Relaxed structures: WS2

In WS2, one W atom in 16 was replaced by Cr, Mo or In. All runs used one cell of 48 atoms, in which the atoms and the lattice relaxed.

Cr substituting for W in WS2 (R3m), 1 in 16, relaxed in PBE+D3(BJ) (doubtful):
{"group": "R3m", "cell": {"a": 12.602, "c": 18.099}, "sites": [["Cr", "3a", 0, 0, 0.0008], ["S", "3a", 0, 0, 0.2471], ["S", "3a", 0, 0, 0.421], ["S", "9b", 0.0801, 0.1602, 0.9164], ["S", "9b", 0.0801, 0.1603, 0.0851], ["S", "9b", 0.1667, 0.0834, 0.7543], ["S", "9b", 0.1668, 0.0834, 0.5803], ["S", "9b", 0.1668, 0.3337, 0.7545], ["S", "9b", 0.167, 0.3339, 0.5803], ["S", "18c", 0.0833, 0.4162, 0.0877], ["S", "18c", 0.0834, 0.4163, 0.9137], ["W", "9b", 0.0834, 0.1669, 0.6673], ["W", "9b", 0.1667, 0.3333, 0.334], ["W", "9b", 0.1668, 0.0834, 0.334], ["W", "18c", 0, 0.2493, 0.0007]]}

Cr substituting for W in WS2 (R3m), 1 in 16, relaxed in r2SCAN+rVV10 (doubtful):
{"group": "R3m", "cell": {"a": 12.661, "c": 18.683}, "sites": [["Cr", "3a", 0, 0, 0.5007], ["S", "3a", 0, 0, 0.7504], ["S", "3a", 0, 0, 0.9177], ["S", "9b", 0.0804, 0.1607, 0.4195], ["S", "9b", 0.0804, 0.1607, 0.5819], ["S", "9b", 0.1667, 0.0834, 0.251], ["S", "9b", 0.1667, 0.0834, 0.0837], ["S", "9b", 0.1669, 0.3338, 0.2511], ["S", "9b", 0.167, 0.334, 0.0837], ["S", "18c", 0.0834, 0.4162, 0.5844], ["S", "18c", 0.0834, 0.4163, 0.417], ["W", "9b", 0.0835, 0.1669, 0.1673], ["W", "9b", 0.1667, 0.3333, 0.834], ["W", "9b", 0.1668, 0.0834, 0.834], ["W", "18c", 0.0002, 0.2494, 0.5007]]}

Mo substituting for W in WS2 (R3m), 1 in 16, relaxed in PBE+D3(BJ):
{"group": "R3m", "cell": {"a": 12.629, "c": 18.112}, "sites": [["Mo", "3a", 0, 0, 0.0007], ["S", "3a", 0, 0, 0.2471], ["S", "3a", 0, 0, 0.4209], ["S", "9b", 0.0833, 0.1667, 0.0874], ["S", "9b", 0.0834, 0.1667, 0.914], ["S", "9b", 0.1666, 0.0833, 0.5806], ["S", "9b", 0.1666, 0.0833, 0.7542], ["S", "9b", 0.1668, 0.3336, 0.7541], ["S", "9b", 0.1668, 0.3336, 0.5806], ["S", "18c", 0, 0.2499, 0.4208], ["S", "18c", 0, 0.2499, 0.2472], ["W", "9b", 0.0834, 0.1668, 0.6673], ["W", "9b", 0.1666, 0.0833, 0.334], ["W", "9b", 0.1667, 0.3334, 0.334], ["W", "18c", 0.0004, 0.25, 0.0007]]}

Mo substituting for W in WS2 (R3m), 1 in 16, relaxed in r2SCAN+rVV10:
{"group": "R3m", "cell": {"a": 12.689, "c": 18.705}, "sites": [["Mo", "3a", 0, 0, 0.5007], ["S", "3a", 0, 0, 0.7505], ["S", "3a", 0, 0, 0.9175], ["S", "9b", 0.0835, 0.167, 0.5841], ["S", "9b", 0.0835, 0.167, 0.4172], ["S", "9b", 0.1666, 0.0833, 0.0839], ["S", "9b", 0.1666, 0.0833, 0.2508], ["S", "9b", 0.1668, 0.3336, 0.084], ["S", "9b", 0.1668, 0.3336, 0.2507], ["S", "18c", 0.0001, 0.2499, 0.9175], ["S", "18c", 0.0001, 0.2499, 0.7505], ["W", "9b", 0.0834, 0.1668, 0.1673], ["W", "9b", 0.1665, 0.0833, 0.834], ["W", "9b", 0.1667, 0.3334, 0.834], ["W", "18c", 0.0004, 0.2502, 0.5007]]}

In substituting for W in WS2 (R3m), 1 in 16, spin-polarized, relaxed in PBE+D3(BJ):
{"group": "R3m", "cell": {"a": 12.77, "c": 18.03}, "sites": [["In", "3a", 0, 0, 0.5014], ["S", "3a", 0, 0, 0.7464], ["S", "3a", 0, 0, 0.9209], ["S", "9b", 0.0911, 0.1823, 0.4123], ["S", "9b", 0.0915, 0.183, 0.5893], ["S", "9b", 0.1661, 0.083, 0.0808], ["S", "9b", 0.1661, 0.0831, 0.2541], ["S", "9b", 0.1672, 0.3344, 0.0815], ["S", "9b", 0.1674, 0.3347, 0.2531], ["S", "18c", 0.0027, 0.2489, 0.7468], ["S", "18c", 0.0027, 0.2485, 0.9212], ["W", "9b", 0, 0.5, 0.5006], ["W", "9b", 0.0836, 0.1673, 0.1674], ["W", "9b", 0.1648, 0.0824, 0.8338], ["W", "18c", 0.0026, 0.2578, 0.5006]]}
